Tetragonal SnPb2SiGe4 from first principles

This crystal was modelled from SnSi3Ge4 (I-42m; itself made from SiGe by substitution) by replacing 66.7% of the Si by Pb in an ordered pattern.

Our DFT code relaxed the cell in r2SCAN, with our DFT code's soft PAW datasets, plane waves to 500 eV, Gaussian smearing of 0.1 eV. A copy was also relaxed with the machine-learned potential PET-OMAD-S.

Computing times, on virtual CPUs of a shared Intel Xeon (Granite Rapids) server
Method | k-points | One run
r2SCAN (our DFT code) | 9×9×9 | 3.8 min on 4 CPUs
r2SCAN (VASP) | 9×9×9 | not given
PET-OMAD-S | n/a | under 1 s on 1 CPU
One run is the wall time to compute the 8-atom cell from scratch, at fixed geometry with those k-points, plus any analysis of its bands, orbitals and charges, which differs between methods.

The density of states is a broadened average over interpolated bands, and can be 20% or more from the value at the Fermi level itself.

data_SnPb2SiGe4
_symmetry_space_group_name_H-M 'I-4'
_symmetry_Int_Tables_number 82
_cell_length_a 6.085
_cell_length_b 6.085
_cell_length_c 12.103
_cell_angle_alpha 90
_cell_angle_beta 90
_cell_angle_gamma 90
loop_
_atom_site_label
_atom_site_fract_x
_atom_site_fract_y
_atom_site_fract_z
Si1 0 0.5 0.25
Pb1 0.5 0 0.25
Pb2 0 0 0
Ge1 0.222 0.2678 0.3687
Sn1 0 0 0.5

Property | Method and value
Formation energy (eV/atom) | r2SCAN gives 0.148, PET-OMAD-S gives 0.166
Volume per atom (Å³) | r2SCAN gives 28.01, PET-OMAD-S gives 27.88
Bulk modulus (GPa) | PET-OMAD-S gives 50
Density of states within 0.4 eV of E_F (states/eV per atom) | r2SCAN gives 0.08

It has no band gap in r2SCAN.

At 0 K, PET-OMAD-S finds no imaginary vibration in a supercell of 64 atoms. In r2SCAN it is unstable against its elements.